Tetragonal Y2CoZn from first principles

The starting structure is a calculated one from the Alexandria database (agm003176717).

Method
We optimised the atoms and lattice with plane-wave PBEsol in our DFT code, keeping the symmetry. We then ran the hybrid HSE06 (our DFT code) and r2SCAN (VASP) on the result. For comparison we relaxed it with the machine-learned potential MACE-MPA-0.

Computing times, on virtual CPUs of a shared AMD EPYC server
Method | k-points | One run
PBEsol (our DFT code) | 12×12×6 | 42 s on 1 CPU
OFR2 (VASP) | 12×12×6 | not given
r2SCAN (VASP) | 12×12×6 | not given
HSE06 (our DFT code) | 11×11×6 | 70 s on 8 CPUs
HSEsol (our DFT code) | 11×11×6 | 44 s on 8 CPUs
MACE-MPA-0 | n/a | under 1 s on 1 CPU
One run is the wall time to compute the 4-atom cell from scratch, at fixed geometry with those k-points, plus any analysis of its bands, orbitals and charges, which differs between methods.

HSE06 tends to make a metal's bands too wide and its moments too large, so a GGA is often nearer to measurement. The density of states is a broadened average over interpolated bands, and can be 20% or more from the value at the Fermi level itself. The spins were started parallel, and another order may lie lower.

Structure
The crystal is tetragonal (P4/mmm). Its primitive cell in JSON:
{"lattice_angstrom": [[3.3709, 0.0, 0.0], [0.0, 3.3709, 0.0], [0.0, 0.0, 7.01]], "species": ["Co", "Zn", "Y", "Y"], "fractional": [[0.5, 0.5, 0.0], [0.5, 0.5, 0.5], [0.0, 0.0, 0.2298], [0.0, 0.0, 0.7702]]}

Properties
Property | Method and value
Formation energy (eV/atom) | PBEsol gives −0.235, MACE-MPA-0 gives −0.260
Spin moment per atom (μB) | PBEsol gives 0.11, HSE06 gives 0.18, r2SCAN gives 0.17
Volume per atom (Å³) | PBEsol gives 19.91, MACE-MPA-0 gives 20.93
Bulk modulus (GPa) | PBEsol gives 77, MACE-MPA-0 gives 72
Density of states at E_F (states/eV per atom) | PBEsol gives 0.69, HSE06 gives 0.43, r2SCAN gives 0.60
Shear modulus (GPa) | PBEsol gives 37, MACE-MPA-0 gives 35
Debye temperature from elasticity (K) | PBEsol gives 297, MACE-MPA-0 gives 291
Highest phonon at Γ (cm⁻¹) | PBEsol gives 186, MACE-MPA-0 gives 160

It has no band gap in PBEsol, and the states at the Fermi level are mainly Y d and Co d. It has none in HSE06 or HSEsol either.

Stability
At 0 K, PBEsol finds no imaginary vibration at the zone centre.